Relaxed structures: Ta7NbN4

In Ta7NbN4, one N atom in 16 (site 4 of 4) was replaced by B, C or O. All runs used one cell of 48 atoms, in which the atoms and the lattice relaxed.

Ta7NbN4 (P3m1), relaxed in HSE06:
{"group": "P3m1", "cell": {"a": 3.084, "c": 19.376}, "sites": [["N", "1b", "1/3", "2/3", 0.0011], ["N", "1b", "1/3", "2/3", 0.2499], ["N", "1b", "1/3", "2/3", 0.4999], ["N", "1b", "1/3", "2/3", 0.7497], ["Nb", "1a", 0, 0, 0.9375], ["Ta", "1a", 0, 0, 0.1865], ["Ta", "1a", 0, 0, 0.4365], ["Ta", "1a", 0, 0, 0.6866], ["Ta", "1c", "2/3", "1/3", 0.0631], ["Ta", "1c", "2/3", "1/3", 0.3133], ["Ta", "1c", "2/3", "1/3", 0.5633], ["Ta", "1c", "2/3", "1/3", 0.8129]]}

Ta7NbN4 (P3m1), relaxed in HISS:
{"group": "P3m1", "cell": {"a": 3.06, "c": 19.497}, "sites": [["N", "1b", "1/3", "2/3", 0.0013], ["N", "1b", "1/3", "2/3", 0.2499], ["N", "1b", "1/3", "2/3", 0.4998], ["N", "1b", "1/3", "2/3", 0.7496], ["Nb", "1a", 0, 0, 0.9371], ["Ta", "1a", 0, 0, 0.1859], ["Ta", "1a", 0, 0, 0.436], ["Ta", "1a", 0, 0, 0.6862], ["Ta", "1c", "2/3", "1/3", 0.0635], ["Ta", "1c", "2/3", "1/3", 0.3137], ["Ta", "1c", "2/3", "1/3", 0.5637], ["Ta", "1c", "2/3", "1/3", 0.8132]]}

B substituting for N (site 4 of 4) in Ta7NbN4 (P3m1), 1 in 16, relaxed in r2SCAN:
{"group": "P3m1", "cell": {"a": 6.18, "c": 19.539}, "sites": [["B", "1a", 0, 0, 0.2505], ["N", "1a", 0, 0, 0.501], ["N", "1a", 0, 0, 0.7499], ["N", "1a", 0, 0, 0.9977], ["N", "3d", 0, 0.5, 0.7499], ["N", "3d", 0, 0.5, 0.5009], ["N", "3d", 0.0001, 0.5, 0.9977], ["N", "3d", 0.5, 0, 0.2507], ["Nb", "1b", "1/3", "2/3", 0.062], ["Nb", "3d", 0.3338, 0.1669, 0.0624], ["Ta", "1b", "1/3", "2/3", 0.3149], ["Ta", "1b", "1/3", "2/3", 0.5645], ["Ta", "1b", "1/3", "2/3", 0.8139], ["Ta", "1c", "2/3", "1/3", 0.1864], ["Ta", "1c", "2/3", "1/3", 0.4376], ["Ta", "1c", "2/3", "1/3", 0.6861], ["Ta", "1c", "2/3", "1/3", 0.9355], ["Ta", "3d", 0.1667, 0.3333, 0.6862], ["Ta", "3d", 0.1667, 0.3334, 0.9353], ["Ta", "3d", 0.1668, 0.3337, 0.4372], ["Ta", "3d", 0.1675, 0.3351, 0.1861], ["Ta", "3d", 0.3333, 0.1667, 0.8138], ["Ta", "3d", 0.3335, 0.1667, 0.5647], ["Ta", "3d", 0.335, 0.1675, 0.3151]]}

B substituting for N (site 4 of 4) in Ta7NbN4 (P3m1), 1 in 16, relaxed in PBEsol:
{"group": "P3m1", "cell": {"a": 6.186, "c": 19.268}, "sites": [["B", "1a", 0, 0, 0.2504], ["N", "1a", 0, 0, 0.501], ["N", "1a", 0, 0, 0.75], ["N", "1a", 0, 0, 0.9982], ["N", "3d", 0, 0.5, 0.75], ["N", "3d", 0.0004, 0.5002, 0.5009], ["N", "3d", 0.5, 0, 0.2505], ["N", "3d", 0.5001, 0.0002, 0.9981], ["Nb", "1b", "1/3", "2/3", 0.0607], ["Nb", "3d", 0.3337, 0.1668, 0.0612], ["Ta", "1b", "1/3", "2/3", 0.3138], ["Ta", "1b", "1/3", "2/3", 0.5639], ["Ta", "1b", "1/3", "2/3", 0.8127], ["Ta", "1c", "2/3", "1/3", 0.1872], ["Ta", "1c", "2/3", "1/3", 0.4387], ["Ta", "1c", "2/3", "1/3", 0.6873], ["Ta", "1c", "2/3", "1/3", 0.9363], ["Ta", "3d", 0.1666, 0.3332, 0.6874], ["Ta", "3d", 0.1667, 0.3334, 0.9364], ["Ta", "3d", 0.1668, 0.3335, 0.4382], ["Ta", "3d", 0.1681, 0.3361, 0.1861], ["Ta", "3d", 0.3333, 0.1666, 0.8127], ["Ta", "3d", 0.3335, 0.1667, 0.5638], ["Ta", "3d", 0.336, 0.168, 0.3148]]}

B substituting for N (site 4 of 4) in Ta7NbN4 (P3m1), 1 in 16, relaxed in HSE06:
{"group": "P3m1", "cell": {"a": 6.181, "c": 19.407}, "sites": [["B", "1a", 0, 0, 0.2502], ["N", "1a", 0, 0, 0.501], ["N", "1a", 0, 0, 0.7501], ["N", "1a", 0, 0, 0.9982], ["N", "3d", 0.0001, 0.5, 0.7501], ["N", "3d", 0.0002, 0.5001, 0.5009], ["N", "3d", 0.5, 0, 0.9982], ["N", "3d", 0.5, 0, 0.2503], ["Nb", "1b", "1/3", "2/3", 0.0609], ["Nb", "3d", 0.3338, 0.1669, 0.0614], ["Ta", "1b", "1/3", "2/3", 0.3142], ["Ta", "1b", "1/3", "2/3", 0.564], ["Ta", "1b", "1/3", "2/3", 0.8131], ["Ta", "1c", "2/3", "1/3", 0.1864], ["Ta", "1c", "2/3", "1/3", 0.4385], ["Ta", "1c", "2/3", "1/3", 0.6872], ["Ta", "1c", "2/3", "1/3", 0.9364], ["Ta", "3d", 0.1666, 0.3333, 0.6872], ["Ta", "3d", 0.1667, 0.3335, 0.9363], ["Ta", "3d", 0.1669, 0.3337, 0.4379], ["Ta", "3d", 0.1677, 0.3355, 0.1859], ["Ta", "3d", 0.3333, 0.1667, 0.813], ["Ta", "3d", 0.3336, 0.1668, 0.5641], ["Ta", "3d", 0.3354, 0.1677, 0.3146]]}

C substituting for N (site 4 of 4) in Ta7NbN4 (P3m1), 1 in 16, relaxed in r2SCAN:
{"group": "P3m1", "cell": {"a": 6.175, "c": 19.516}, "sites": [["C", "1a", 0, 0, 0.2506], ["N", "1a", 0, 0, 0.5005], ["N", "1a", 0, 0, 0.7499], ["N", "1a", 0, 0, 0.9981], ["N", "3d", 0, 0.5, 0.7499], ["N", "3d", 0, 0.5, 0.2507], ["N", "3d", 0.0005, 0.5003, 0.9981], ["N", "3d", 0.5002, 0.0005, 0.5005], ["Nb", "1b", "1/3", "2/3", 0.0627], ["Nb", "3d", 0.3336, 0.1668, 0.0629], ["Ta", "1b", "1/3", "2/3", 0.3147], ["Ta", "1b", "1/3", "2/3", 0.564], ["Ta", "1b", "1/3", "2/3", 0.8139], ["Ta", "1c", "2/3", "1/3", 0.1866], ["Ta", "1c", "2/3", "1/3", 0.4369], ["Ta", "1c", "2/3", "1/3", 0.6861], ["Ta", "1c", "2/3", "1/3", 0.936], ["Ta", "3d", 0.1662, 0.3323, 0.187], ["Ta", "3d", 0.1667, 0.3333, 0.9357], ["Ta", "3d", 0.1667, 0.3334, 0.6861], ["Ta", "3d", 0.1668, 0.3335, 0.4366], ["Ta", "3d", 0.3323, 0.1662, 0.3142], ["Ta", "3d", 0.3334, 0.1667, 0.5644], ["Ta", "3d", 0.3335, 0.1667, 0.8139]]}

C substituting for N (site 4 of 4) in Ta7NbN4 (P3m1), 1 in 16, relaxed in PBEsol:
{"group": "P3m1", "cell": {"a": 6.183, "c": 19.233}, "sites": [["C", "1a", 0, 0, 0.2504], ["N", "1a", 0, 0, 0.5005], ["N", "1a", 0, 0, 0.75], ["N", "1a", 0, 0, 0.9986], ["N", "3d", 0, 0.5, 0.75], ["N", "3d", 0, 0.5, 0.2505], ["N", "3d", 0.0001, 0.5001, 0.9986], ["N", "3d", 0.5, 0, 0.5005], ["Nb", "1b", "1/3", "2/3", 0.0615], ["Nb", "3d", 0.3335, 0.1668, 0.0618], ["Ta", "1b", "1/3", "2/3", 0.3136], ["Ta", "1b", "1/3", "2/3", 0.5633], ["Ta", "1b", "1/3", "2/3", 0.8128], ["Ta", "1c", "2/3", "1/3", 0.1873], ["Ta", "1c", "2/3", "1/3", 0.438], ["Ta", "1c", "2/3", "1/3", 0.6872], ["Ta", "1c", "2/3", "1/3", 0.9368], ["Ta", "3d", 0.1664, 0.3329, 0.1873], ["Ta", "3d", 0.1667, 0.3333, 0.9367], ["Ta", "3d", 0.1667, 0.3333, 0.6872], ["Ta", "3d", 0.1667, 0.3335, 0.4377], ["Ta", "3d", 0.3329, 0.1664, 0.3136], ["Ta", "3d", 0.3333, 0.1667, 0.8128], ["Ta", "3d", 0.3333, 0.1667, 0.5634]]}

C substituting for N (site 4 of 4) in Ta7NbN4 (P3m1), 1 in 16, relaxed in HSE06:
{"group": "P3m1", "cell": {"a": 6.172, "c": 19.393}, "sites": [["C", "1a", 0, 0, 0.2503], ["N", "1a", 0, 0, 0.5005], ["N", "1a", 0, 0, 0.7501], ["N", "1a", 0, 0, 0.9987], ["N", "3d", 0, 0.5, 0.7501], ["N", "3d", 0, 0.5, 0.2503], ["N", "3d", 0.0006, 0.5003, 0.9986], ["N", "3d", 0.5002, 0.0005, 0.5005], ["Nb", "1b", "1/3", "2/3", 0.0619], ["Nb", "3d", 0.3336, 0.1668, 0.0621], ["Ta", "1b", "1/3", "2/3", 0.314], ["Ta", "1b", "1/3", "2/3", 0.5635], ["Ta", "1b", "1/3", "2/3", 0.8134], ["Ta", "1c", "2/3", "1/3", 0.1866], ["Ta", "1c", "2/3", "1/3", 0.4374], ["Ta", "1c", "2/3", "1/3", 0.6869], ["Ta", "1c", "2/3", "1/3", 0.9369], ["Ta", "3d", 0.1662, 0.3324, 0.187], ["Ta", "3d", 0.1667, 0.3333, 0.9366], ["Ta", "3d", 0.1667, 0.3334, 0.6868], ["Ta", "3d", 0.1668, 0.3336, 0.4372], ["Ta", "3d", 0.3325, 0.1662, 0.3136], ["Ta", "3d", 0.3334, 0.1667, 0.5638], ["Ta", "3d", 0.3334, 0.1667, 0.8134]]}

O substituting for N (site 4 of 4) in Ta7NbN4 (P3m1), 1 in 16, relaxed in r2SCAN:
{"group": "P3m1", "cell": {"a": 6.154, "c": 19.608}, "sites": [["N", "1a", 0, 0, 0.5008], ["N", "1a", 0, 0, 0.75], ["N", "1a", 0, 0, 0.9977], ["N", "3d", 0.0001, 0.5, 0.2508], ["N", "3d", 0.0025, 0.5012, 0.5005], ["N", "3d", 0.5, 0, 0.75], ["N", "3d", 0.5011, 0.0022, 0.998], ["Nb", "1b", "1/3", "2/3", 0.0619], ["Nb", "3d", 0.3336, 0.1668, 0.0627], ["O", "1a", 0, 0, 0.251], ["Ta", "1b", "1/3", "2/3", 0.3139], ["Ta", "1b", "1/3", "2/3", 0.5653], ["Ta", "1b", "1/3", "2/3", 0.8141], ["Ta", "1c", "2/3", "1/3", 0.1876], ["Ta", "1c", "2/3", "1/3", 0.4375], ["Ta", "1c", "2/3", "1/3", 0.6859], ["Ta", "1c", "2/3", "1/3", 0.9347], ["Ta", "3d", 0.1664, 0.3329, 0.6862], ["Ta", "3d", 0.1667, 0.3334, 0.4367], ["Ta", "3d", 0.1668, 0.3336, 0.9355], ["Ta", "3d", 0.1712, 0.3424, 0.1846], ["Ta", "3d", 0.3329, 0.1665, 0.8138], ["Ta", "3d", 0.3337, 0.1668, 0.5644], ["Ta", "3d", 0.3421, 0.171, 0.3166]]}

O substituting for N (site 4 of 4) in Ta7NbN4 (P3m1), 1 in 16, relaxed in PBEsol:
{"group": "P3m1", "cell": {"a": 6.164, "c": 19.307}, "sites": [["N", "1a", 0, 0, 0.5005], ["N", "1a", 0, 0, 0.75], ["N", "1a", 0, 0, 0.9986], ["N", "3d", 0, 0.5, 0.75], ["N", "3d", 0.0001, 0.5, 0.2505], ["N", "3d", 0.0008, 0.5004, 0.5003], ["N", "3d", 0.5003, 0.0007, 0.9987], ["Nb", "1b", "1/3", "2/3", 0.0622], ["Nb", "3d", 0.3335, 0.1667, 0.062], ["O", "1a", 0, 0, 0.2507], ["Ta", "1b", "1/3", "2/3", 0.3132], ["Ta", "1b", "1/3", "2/3", 0.5642], ["Ta", "1b", "1/3", "2/3", 0.8131], ["Ta", "1c", "2/3", "1/3", 0.1878], ["Ta", "1c", "2/3", "1/3", 0.4371], ["Ta", "1c", "2/3", "1/3", 0.687], ["Ta", "1c", "2/3", "1/3", 0.936], ["Ta", "3d", 0.1667, 0.3333, 0.687], ["Ta", "3d", 0.1667, 0.3333, 0.4373], ["Ta", "3d", 0.1668, 0.3335, 0.9366], ["Ta", "3d", 0.1704, 0.3408, 0.1856], ["Ta", "3d", 0.3333, 0.1667, 0.8131], ["Ta", "3d", 0.3336, 0.1668, 0.5636], ["Ta", "3d", 0.3406, 0.1703, 0.3152]]}

O substituting for N (site 4 of 4) in Ta7NbN4 (P3m1), 1 in 16, relaxed in HSE06:
{"group": "P3m1", "cell": {"a": 6.159, "c": 19.446}, "sites": [["N", "1a", 0, 0, 0.5007], ["N", "1a", 0, 0, 0.7501], ["N", "1a", 0, 0, 0.9984], ["N", "3d", 0, 0.5, 0.7501], ["N", "3d", 0.0001, 0.5001, 0.2504], ["N", "3d", 0.0021, 0.501, 0.5003], ["N", "3d", 0.5009, 0.0019, 0.9987], ["Nb", "1b", "1/3", "2/3", 0.0615], ["Nb", "3d", 0.3337, 0.1668, 0.0619], ["O", "1a", 0, 0, 0.2506], ["Ta", "1b", "1/3", "2/3", 0.313], ["Ta", "1b", "1/3", "2/3", 0.5648], ["Ta", "1b", "1/3", "2/3", 0.8133], ["Ta", "1c", "2/3", "1/3", 0.1878], ["Ta", "1c", "2/3", "1/3", 0.4375], ["Ta", "1c", "2/3", "1/3", 0.687], ["Ta", "1c", "2/3", "1/3", 0.9357], ["Ta", "3d", 0.1665, 0.3331, 0.6872], ["Ta", "3d", 0.1667, 0.3334, 0.4373], ["Ta", "3d", 0.1668, 0.3336, 0.9366], ["Ta", "3d", 0.171, 0.3419, 0.1847], ["Ta", "3d", 0.3331, 0.1665, 0.8131], ["Ta", "3d", 0.3337, 0.1668, 0.5638], ["Ta", "3d", 0.3416, 0.1708, 0.3158]]}

O substituting for N (site 4 of 4) in Ta7NbN4 (P3m1), 1 in 16, relaxed in HISS:
{"group": "P3m1", "cell": {"a": 6.095, "c": 19.659}, "sites": [["N", "1a", 0, 0, 0.5009], ["N", "1a", 0, 0, 0.7501], ["N", "1a", 0, 0, 0.9979], ["N", "3d", 0, 0.5, 0.7501], ["N", "3d", 0.0001, 0.5, 0.2506], ["N", "3d", 0.0029, 0.5015, 0.5006], ["N", "3d", 0.5015, 0.0029, 0.9981], ["Nb", "1b", "1/3", "2/3", 0.061], ["Nb", "3d", 0.3337, 0.1669, 0.0624], ["O", "1a", 0, 0, 0.2507], ["Ta", "1b", "1/3", "2/3", 0.3135], ["Ta", "1b", "1/3", "2/3", 0.5651], ["Ta", "1b", "1/3", "2/3", 0.8147], ["Ta", "1c", "2/3", "1/3", 0.1875], ["Ta", "1c", "2/3", "1/3", 0.438], ["Ta", "1c", "2/3", "1/3", 0.6856], ["Ta", "1c", "2/3", "1/3", 0.935], ["Ta", "3d", 0.1664, 0.3328, 0.6861], ["Ta", "3d", 0.1668, 0.3335, 0.4368], ["Ta", "3d", 0.1668, 0.3336, 0.9359], ["Ta", "3d", 0.1713, 0.3427, 0.1842], ["Ta", "3d", 0.3329, 0.1664, 0.8142], ["Ta", "3d", 0.3337, 0.1669, 0.5642], ["Ta", "3d", 0.3422, 0.1711, 0.3165]]}
